Computed properties of Zr4Ag3Pd5Sn4 (P-43m)

This crystal was built from ZrPd2Sn (Fm-3m) by replacing 37.5% of the Pd by Ag in an ordered pattern.

r2SCAN: meta-GGA DFT (our DFT code), gave the structure
HSE06: hybrid DFT (our DFT code), relaxed for itself
PBEsol: plane-wave DFT (our DFT code), relaxed for itself
MACE-MPA-0: machine-learned potential, relaxed for itself

Computing times, on virtual CPUs of a shared AMD EPYC server
Method | k-points | One run
r2SCAN (our DFT code) | 5×5×5 | 90 s on 1 CPU
r2SCAN (VASP) | 5×5×5 | not given
PBEsol (our DFT code) | 5×5×5 | 51 s on 1 CPU
mBEEF (VASP) | 5×5×5 | not given
SCAN (VASP) | 5×5×5 | not given
HSE06 (our DFT code) | 5×5×5 | 2.1 min on 12 CPUs
MACE-MPA-0 | n/a | under 1 s on 1 CPU
One run is the wall time to compute the 16-atom cell from scratch, at fixed geometry with those k-points, plus any analysis of its bands, orbitals and charges, which differs between methods.

HSE06 tends to make a metal's bands too wide and its moments too large, so a GGA is often nearer to measurement. The density of states is a broadened average over interpolated bands, and can be 20% or more from the value at the Fermi level itself.

The crystal is cubic (P-43m). Its primitive cell in POSCAR format:
Zr4Ag3Pd5Sn4
1.0
-6.6614 0 0
0 0 6.6614
0 6.6614 0
Zr Pd Ag Sn
4 5 3 4
Direct
0.9962 0.0038 0.9962
0.9962 0.4962 0.5038
0.5038 0.0038 0.5038
0.5038 0.4962 0.9962
0.75 0.25 0.25
0.75 0.75 0.75
0.25 0.25 0.75
0.25 0.75 0.25
0.75 0.25 0.75
0.25 0.75 0.75
0.25 0.25 0.25
0.75 0.75 0.25
0.5022 0.4978 0.5022
0.5022 0.0022 0.9978
0.9978 0.4978 0.9978
0.9978 0.0022 0.5022

Property | r2SCAN | HSE06 | PBEsol | MACE-MPA-0
Formation energy (eV/atom) | −0.507 | −0.626 | −0.545 | −0.502
Volume per atom (Å³) | 18.47 | 18.40 | 18.06 | 18.77
Density of states within 0.4 eV of E_F (states/eV per atom) | 0.32 | 0.26 | 0.35 | n/a

It has no band gap in r2SCAN. It has none in HSE06 either.

At 0 K, PBEsol finds it unstable, with imaginary vibration at the zone centre (down to 42i cm⁻¹).